Relaxed structures: Au7CuAl2

Films of Au7CuAl2 with (100) faces were cut to different thicknesses. Each has the bulk's composition, and bare surfaces. Indices refer to the conventional cell of the ordered crystal (I4/mmm). The in-plane lattice was held at the bulk's, and all atoms relaxed.

The (100) surface of Au7CuAl2 (I4/mmm), 4.1 Å film, relaxed in r2SCAN:
20
Lattice="4.1787 0 0 0 20.0386 0 0 0 15.0691" pbc="T T F"
Au 0 5.053 6.279
Au 0 14.985 6.279
Au 0 2.062 6.47
Au 0 7.906 6.458
Au 0 12.132 6.458
Au 0 17.977 6.47
Al 2.089 3.583 6.594
Al 2.089 16.456 6.594
Au 2.089 0 6.688
Cu 2.089 10.019 6.923
Cu 0 0 8.146
Au 0 10.019 8.382
Al 0 6.437 8.475
Al 0 13.602 8.475
Au 2.089 2.113 8.611
Au 2.089 7.957 8.599
Au 2.089 12.081 8.599
Au 2.089 17.926 8.611
Au 2.089 4.966 8.79
Au 2.089 15.073 8.79

The (100) surface of Au7CuAl2 (I4/mmm), 4.1 Å film, relaxed in PBEsol:
20
Lattice="4.1381 0 0 0 20.0073 0 0 0 15.0691" pbc="T T F"
Au 0 5.046 6.359
Au 0 14.962 6.359
Au 0 2.028 6.51
Al 2.069 3.548 6.522
Au 0 7.903 6.498
Au 0 12.104 6.498
Al 2.069 16.459 6.522
Au 0 17.979 6.51
Au 2.069 0 6.691
Cu 2.069 10.004 6.87
Cu 0 0 8.199
Au 0 10.004 8.378
Al 0 6.455 8.547
Al 0 13.552 8.547
Au 2.069 2.1 8.571
Au 2.069 7.975 8.559
Au 2.069 12.032 8.559
Au 2.069 17.907 8.571
Au 2.069 4.958 8.71
Au 2.069 15.049 8.71

The (100) surface of Au7CuAl2 (I4/mmm), 6.2 Å film, relaxed in r2SCAN:
30
Lattice="4.1787 0 0 0 20.0386 0 0 0 17.1381" pbc="T T F"
Al 2.089 3.335 6.411
Al 2.089 16.703 6.411
Au 0 1.844 6.476
Au 0 8.165 6.532
Au 0 11.874 6.532
Au 0 18.195 6.476
Au 2.089 0 6.565
Au 0 4.75 6.62
Au 0 15.288 6.62
Cu 2.089 10.019 6.853
Cu 0 0 8.569
Au 2.089 1.972 8.569
Au 2.089 4.983 8.569
Al 0 6.503 8.569
Au 2.089 7.947 8.569
Au 0 10.019 8.569
Au 2.089 12.092 8.569
Al 0 13.536 8.569
Au 2.089 15.055 8.569
Au 2.089 18.066 8.569
Cu 2.089 10.019 10.285
Au 0 4.75 10.518
Au 0 15.288 10.518
Au 2.089 0 10.574
Au 0 8.165 10.606
Au 0 11.874 10.606
Au 0 1.844 10.662
Al 2.089 3.335 10.727
Al 2.089 16.703 10.727
Au 0 18.195 10.662

The (100) surface of Au7CuAl2 (I4/mmm), 6.2 Å film, relaxed in PBEsol:
30
Lattice="4.1381 0 0 0 20.0073 0 0 0 17.1381" pbc="T T F"
Al 2.069 3.327 6.386
Al 2.069 16.681 6.386
Au 0 1.838 6.54
Au 0 18.17 6.54
Au 2.069 0 6.599
Au 0 8.176 6.555
Au 0 11.831 6.555
Au 0 4.738 6.653
Au 0 15.269 6.653
Cu 2.069 10.004 6.817
Cu 0 0 8.569
Au 2.069 1.985 8.569
Au 2.069 4.968 8.569
Al 0 6.506 8.569
Au 2.069 7.969 8.569
Au 0 10.004 8.569
Au 2.069 12.039 8.569
Al 0 13.501 8.569
Au 2.069 15.039 8.569
Au 2.069 18.022 8.569
Cu 2.069 10.004 10.321
Au 2.069 0 10.539
Au 0 4.738 10.485
Au 0 15.269 10.485
Au 0 1.838 10.598
Au 0 8.176 10.583
Au 0 11.831 10.583
Au 0 18.17 10.598
Al 2.069 3.327 10.752
Al 2.069 16.681 10.752

The (100) surface of Au7CuAl2 (I4/mmm), 8.3 Å film, relaxed in r2SCAN:
40
Lattice="4.1787 0 0 0 20.0386 0 0 0 19.2072" pbc="T T F"
Al 2.089 3.26 6.321
Al 2.089 16.779 6.321
Au 0 1.799 6.449
Au 0 18.239 6.449
Au 0 4.644 6.567
Au 0 8.473 6.564
Au 0 11.566 6.564
Au 0 15.394 6.567
Au 2.089 0 6.771
Cu 2.089 10.019 6.904
Al 0 6.501 8.287
Al 0 13.537 8.287
Au 2.089 4.98 8.543
Au 2.089 15.058 8.543
Cu 0 0 8.569
Au 2.089 2.159 8.628
Au 2.089 7.956 8.6
Au 2.089 12.083 8.6
Au 2.089 17.88 8.628
Au 0 10.019 8.884
Au 2.089 0 10.323
Au 0 2.064 10.607
Au 0 7.86 10.579
Cu 2.089 10.019 10.639
Au 0 12.178 10.579
Au 0 17.975 10.607
Au 0 5.039 10.664
Au 0 15 10.664
Al 2.089 3.518 10.92
Al 2.089 16.521 10.92
Cu 0 0 12.303
Au 0 10.019 12.436
Au 2.089 1.547 12.643
Au 2.089 5.375 12.64
Au 2.089 14.664 12.64
Au 2.089 18.492 12.643
Au 2.089 8.22 12.758
Au 2.089 11.819 12.758
Al 0 6.76 12.887
Al 0 13.279 12.887

The (100) surface of Au7CuAl2 (I4/mmm), 8.3 Å film, relaxed in PBEsol:
40
Lattice="4.1381 0 0 0 20.0073 0 0 0 19.2072" pbc="T T F"
Al 2.069 3.255 6.3
Al 2.069 16.753 6.3
Au 0 1.797 6.526
Au 0 18.21 6.526
Au 0 4.623 6.619
Au 0 8.474 6.615
Au 0 11.534 6.615
Au 0 15.385 6.619
Au 2.069 0 6.797
Cu 2.069 10.004 6.937
Al 0 6.502 8.297
Al 0 13.506 8.297
Cu 0 0 8.581
Au 2.069 2.161 8.618
Au 2.069 4.972 8.566
Au 2.069 7.963 8.637
Au 2.069 12.045 8.637
Au 2.069 15.036 8.566
Au 2.069 17.846 8.618
Au 0 10.004 8.911
Au 2.069 0 10.296
Au 0 2.041 10.57
Au 0 5.032 10.641
Au 0 7.842 10.589
Cu 2.069 10.004 10.627
Au 0 12.165 10.589
Au 0 14.975 10.641
Au 0 17.966 10.57
Al 2.069 3.502 10.91
Al 2.069 16.505 10.91
Cu 0 0 12.27
Au 0 10.004 12.411
Au 2.069 1.53 12.592
Au 2.069 5.381 12.588
Au 2.069 14.626 12.588
Au 2.069 18.477 12.592
Au 2.069 8.206 12.681
Au 2.069 11.801 12.681
Al 0 6.749 12.908
Al 0 13.258 12.908
